Relaxed structures: WPF

In WPF at 1 GPa, every P atom was replaced by Sb or Bi. Each began in the structure of WPF, and the atoms and the lattice relaxed at 1 GPa within its symmetry.

WPF (P-6m2), at 1 GPa, relaxed in rev-vdW-DF2 (Quantum ESPRESSO):
{"group": "P-6m2", "cell": {"a": 2.823, "c": 12.777}, "sites": [["F", "2g", 0, 0, 0.374], ["P", "2h", "1/3", "2/3", 0.1518], ["W", "1a", 0, 0, 0], ["W", "1d", "1/3", "2/3", 0.5]]}

WSbF (P-6m2), at 1 GPa, relaxed in rev-vdW-DF2 (Quantum ESPRESSO):
{"group": "P-6m2", "cell": {"a": 3.013, "c": 13.463}, "sites": [["F", "2g", 0, 0, 0.3843], ["Sb", "2h", "1/3", "2/3", 0.1673], ["W", "1a", 0, 0, 0], ["W", "1d", "1/3", "2/3", 0.5]]}

WBiF (P-6m2), at 1 GPa, relaxed in rev-vdW-DF2 (Quantum ESPRESSO):
{"group": "P-6m2", "cell": {"a": 3.094, "c": 13.457}, "sites": [["Bi", "2h", "1/3", "2/3", 0.1734], ["F", "2g", 0, 0, 0.3865], ["W", "1a", 0, 0, 0], ["W", "1d", "1/3", "2/3", 0.5]]}
